Relaxed structures: CaZnNI

In CaZnNI, every N atom was replaced by P or As. Each began in the structure of CaZnNI, and the atoms and the lattice relaxed within its symmetry.

CaZnPI (R3m), relaxed in PBE:
{"group": "R3m", "cell": {"a": 4.097, "c": 24.027}, "sites": [["Ca", "3a", 0, 0, 0.9807], ["I", "3a", 0, 0, 0.7302], ["P", "3a", 0, 0, 0.2363], ["Zn", "3a", 0, 0, 0.5528]]}
